Relaxed structures: Ni2InO4

In Ni2InO4, one Ni atom in 8 was replaced by Mg, Mn or Cu. All runs used one cell of 28 atoms, in which the atoms and the lattice relaxed.

Ni2InO4 (I41/amd), spin-polarized, relaxed in PBEsol:
{"group": "I4_1/amd", "origin": 2, "cell": {"a": 5.981, "c": 8.45}, "sites": [["In", "4a", 0, 0.25, 0.875], ["Ni", "8d", 0, 0, 0.5], ["O", "16h", 0, 0.0326, 0.2664]]}

Mg substituting for Ni in Ni2InO4 (I41/amd), 1 in 8, spin-polarized, relaxed in PBEsol:
{"group": "P2/m", "cell": {"a": 5.976, "b": 6.014, "c": 8.446, "beta": 90.48}, "sites": [["In", "2m", 0.243, 0, 0.1184], ["In", "2n", 0.2619, 0.5, 0.3787], ["Mg", "1c", 0, 0, 0.5], ["Ni", "1b", 0, 0.5, 0], ["Ni", "1e", 0.5, 0.5, 0], ["Ni", "1g", 0.5, 0, 0.5], ["Ni", "4o", 0.2495, 0.2504, 0.7504], ["O", "2m", 0.0409, 0, 0.744], ["O", "2m", 0.4762, 0, 0.7385], ["O", "2n", 0.0225, 0.5, 0.7621], ["O", "2n", 0.4586, 0.5, 0.7651], ["O", "4o", 0.246, 0.2847, 0.9799], ["O", "4o", 0.2624, 0.2209, 0.5206]]}

Mg substituting for Ni in Ni2InO4 (I41/amd), 1 in 8, spin-polarized, relaxed in r2SCAN:
{"group": "P2/m", "cell": {"a": 6.03, "b": 6.077, "c": 8.373, "beta": 90.2}, "sites": [["In", "2m", 0.2447, 0, 0.1153], ["In", "2n", 0.2591, 0.5, 0.3829], ["Mg", "1c", 0, 0, 0.5], ["Ni", "1b", 0, 0.5, 0], ["Ni", "1e", 0.5, 0.5, 0], ["Ni", "1g", 0.5, 0, 0.5], ["Ni", "4o", 0.2491, 0.2501, 0.7499], ["O", "2m", 0.0395, 0, 0.7471], ["O", "2m", 0.4792, 0, 0.742], ["O", "2n", 0.0193, 0.5, 0.7584], ["O", "2n", 0.4582, 0.5, 0.7568], ["O", "4o", 0.2481, 0.2805, 0.9767], ["O", "4o", 0.2551, 0.2227, 0.5229]]}

Mn substituting for Ni in Ni2InO4 (I41/amd), 1 in 8, spin-polarized, relaxed in PBEsol:
{"group": "P2/m", "cell": {"a": 6.005, "b": 5.99, "c": 8.485, "beta": 90.09}, "sites": [["In", "2m", 0.2597, 0, 0.374], ["In", "2n", 0.2441, 0.5, 0.1326], ["Mn", "1a", 0, 0, 0], ["Ni", "1d", 0.5, 0, 0], ["Ni", "1f", 0, 0.5, 0.5], ["Ni", "1h", 0.5, 0.5, 0.5], ["Ni", "4o", 0.2493, 0.2503, 0.7493], ["O", "2m", 0.0169, 0, 0.7747], ["O", "2m", 0.459, 0, 0.7672], ["O", "2n", 0.0357, 0.5, 0.7267], ["O", "2n", 0.469, 0.5, 0.7385], ["O", "4o", 0.2339, 0.2173, 0.9905], ["O", "4o", 0.2503, 0.2827, 0.5122]]}

Mn substituting for Ni in Ni2InO4 (I41/amd), 1 in 8, spin-polarized, relaxed in r2SCAN:
{"group": "P2/m", "cell": {"a": 6.05, "b": 6.016, "c": 8.489, "beta": 90.14}, "sites": [["In", "2m", 0.2565, 0, 0.3724], ["In", "2n", 0.2451, 0.5, 0.1336], ["Mn", "1a", 0, 0, 0], ["Ni", "1d", 0.5, 0, 0], ["Ni", "1f", 0, 0.5, 0.5], ["Ni", "1h", 0.5, 0.5, 0.5], ["Ni", "4o", 0.2498, 0.2502, 0.7487], ["O", "2m", 0.0175, 0, 0.7753], ["O", "2m", 0.4638, 0, 0.7641], ["O", "2n", 0.0296, 0.5, 0.7232], ["O", "2n", 0.4689, 0.5, 0.7418], ["O", "4o", 0.231, 0.2181, 0.9931], ["O", "4o", 0.2453, 0.2817, 0.5086]]}

Mn substituting for Ni in Ni2InO4 (I41/amd), 1 in 8, spin-polarized, relaxed in HSE06 (doubtful: the cells may be in different spin or electronic states, so their differences needn't come from the stated change):
{"group": "P2/m", "cell": {"a": 6.071, "b": 5.997, "c": 8.498, "beta": 90.22}, "sites": [["In", "2m", 0.2457, 0, 0.1309], ["In", "2n", 0.2491, 0.5, 0.3656], ["Mn", "1c", 0, 0, 0.5], ["Ni", "1b", 0, 0.5, 0], ["Ni", "1e", 0.5, 0.5, 0], ["Ni", "1g", 0.5, 0, 0.5], ["Ni", "4o", 0.2505, 0.2508, 0.7511], ["O", "2m", 0.0194, 0, 0.7217], ["O", "2m", 0.4729, 0, 0.7415], ["O", "2n", 0.0199, 0.5, 0.7813], ["O", "2n", 0.4717, 0.5, 0.7611], ["O", "4o", 0.2268, 0.2855, 0.994], ["O", "4o", 0.2294, 0.2186, 0.5055]]}

Cu substituting for Ni in Ni2InO4 (I41/amd), 1 in 8, spin-polarized, relaxed in PBEsol (doubtful):
{"group": "P2/m", "cell": {"a": 5.986, "b": 5.988, "c": 8.47, "beta": 90.04}, "sites": [["Cu", "1c", 0, 0, 0.5], ["In", "2m", 0.2444, 0, 0.1227], ["In", "2n", 0.2537, 0.5, 0.3776], ["Ni", "1b", 0, 0.5, 0], ["Ni", "1e", 0.5, 0.5, 0], ["Ni", "1g", 0.5, 0, 0.5], ["Ni", "4o", 0.2529, 0.2508, 0.7517], ["O", "2m", 0.0415, 0, 0.7404], ["O", "2m", 0.4737, 0, 0.7354], ["O", "2n", 0.0306, 0.5, 0.7641], ["O", "2n", 0.4665, 0.5, 0.7675], ["O", "4o", 0.25, 0.2842, 0.983], ["O", "4o", 0.2595, 0.2189, 0.5204]]}

Cu substituting for Ni in Ni2InO4 (I41/amd), 1 in 8, spin-polarized, relaxed in r2SCAN (doubtful):
{"group": "P2/m", "cell": {"a": 6.008, "b": 5.998, "c": 8.526, "beta": 90.15}, "sites": [["Cu", "1a", 0, 0, 0], ["In", "2m", 0.2528, 0, 0.3741], ["In", "2n", 0.2465, 0.5, 0.1267], ["Ni", "1d", 0.5, 0, 0], ["Ni", "1f", 0, 0.5, 0.5], ["Ni", "1h", 0.5, 0.5, 0.5], ["Ni", "4o", 0.2512, 0.2507, 0.7493], ["O", "2m", 0.0289, 0, 0.7643], ["O", "2m", 0.4667, 0, 0.7665], ["O", "2n", 0.0339, 0.5, 0.7319], ["O", "2n", 0.4726, 0.5, 0.7354], ["O", "4o", 0.2474, 0.2214, 0.9858], ["O", "4o", 0.253, 0.2811, 0.5128]]}
